Computed properties of Sn4SiGe3O16 (Pmm2)

This crystal was modelled from SnGeO4 (I41md; itself made from SnO2 by substitution) by replacing 25% of the Ge by Si in an ordered pattern.

How was it computed?
Structure relaxed by PBE in the program VASP. Also run on that structure: the hybrid HSE06@PBE (GPAW).

Computing times, on virtual CPUs of a shared server
Method | k-points | One run
PBE (VASP) | 3×3×3 | not given
HSE06@PBE (GPAW) | 2×2×2 | 4.3 min on 6 CPUs
One run is the wall time to compute the 24-atom cell from scratch, at fixed geometry with those k-points, plus any analysis of its bands, orbitals and charges, which differs between methods.

What does the calculation predict?
Property | Method and value
Band gap (eV) | PBE gives 1.03, HSE06@PBE gives 2.77
Formation energy (eV/atom) | PBE gives −1.684
Volume per atom (Å³) | PBE gives 10.99

In PBE the gap is direct in this ordered cell; the valence edge is mainly O p; the conduction edge is mainly O s, Sn s and Ge s.

What is known of its stability?
At 0 K, the machine-learned potential MACE-MPA-0+D3(BJ) finds no imaginary vibration at the zone centre. Its PBE energy of mixing from SnGeO4 and SnSiO4 in the I41md structure is +4 meV/atom.

Where are the atoms?
The crystal is orthorhombic (Pmm2). Its primitive cell in POSCAR format:
Sn4SiGe3O16
1.0
0 0 -6.0967
0 6.586 0
6.5717 0 0
O Si Ge Sn
16 1 3 4
Direct
0.7325 0.1909 0
0.2325 0.6903 0.5
0.2325 0.3097 0.5
0.7325 0.8091 0
0.9701 0 0.3162
0.4816 0.5 0.8102
0.9701 0 0.6838
0.4816 0.5 0.1898
0.2668 0.1921 0
0.7658 0.6991 0.5
0.7658 0.3009 0.5
0.2668 0.8079 0
0.5299 0 0.314
0.0164 0.5 0.8061
0.0164 0.5 0.1939
0.5299 0 0.686
0.7538 0 0.5
0.2519 0.5 0
0.5048 0 0
0.0001 0.5 0.5
0.749 0.5 0
0.2499 0 0.5
0.9977 0 0
0.5014 0.5 0.5